Monoclinic YInI4 from first principles

This crystal was derived from YGaI4 (C2/m) by replacing Ga by In.

The geometry is from r2SCAN+rVV10 (our DFT code, 500 eV cutoff) under symmetry constraints. Single-point runs followed with the hybrid HSE06 (VASP) and TPSS (VASP). Values from rVV10 (our DFT code) follow a separate relaxation.

Computing times, on virtual CPUs of a shared AMD EPYC server
Method | k-points | One run
r2SCAN+rVV10 (our DFT code) | 6×4×6 | 82 s on 1 CPU
r2SCAN+rVV10 (VASP) | 6×4×6 | not given
rVV10 (our DFT code) | 6×4×6 | 62 s on 1 CPU
TPSS (VASP) | 6×4×6 | not given
HSE06 (VASP) | 3×2×3 | not given
DD-RSH-CAM (VASP) | 3×2×3 | not given
One run is the wall time to compute the 6-atom cell from scratch, at fixed geometry with those k-points, plus any analysis of its bands, orbitals and charges, which differs between methods. One run of DD-RSH-CAM (VASP) leaves out the run for its permittivity.

Spin-orbit coupling is left out of the properties listed below, though the crystal holds I. The formation energy's elemental references include the I2 molecule.

{"space_group": "C2/m (No. 12)", "abc_angstrom": [15.646, 4.428, 8.503], "angles": [90, 119.82, 90], "sites": [["In", "2d", 0, 0.5, 0.5], ["Y", "2a", 0, 0, 0], ["I", "4i", 0.1276, 0, 0.8343], ["I", "4i", 0.6296, 0, 0.264]]}

Y has 6 I at 2.96 to 3.09 Å; In has 6 I at 3.36 to 3.49 Å.

At 0 K, r2SCAN+rVV10 finds no imaginary vibration at the zone centre.

Property | Method and value
Band gap (eV) | r2SCAN+rVV10 gives 1.31, HSE06 gives 1.79, rVV10 gives 1.05, TPSS gives 1.18
Formation energy (eV/atom) | r2SCAN+rVV10 gives −1.485, rVV10 gives −1.427
Volume per atom (Å³) | r2SCAN+rVV10 gives 42.59, rVV10 gives 42.64
Bulk modulus (GPa) | rVV10 gives 14
Harmonic-mean hole mass (m_e) | r2SCAN+rVV10 gives 0.46, rVV10 gives 0.44
Shear modulus (GPa) | rVV10 gives 7

In r2SCAN+rVV10 the gap is nearly direct; the valence edge is mainly I p and In s; the conduction edge is mainly Y d. The hybrid DD-RSH-CAM in the program VASP disagrees on the band gap, giving 2.39 eV. Local-orbital LDA in the program SIESTA disagrees on the volume per atom, giving 39.26 Å³.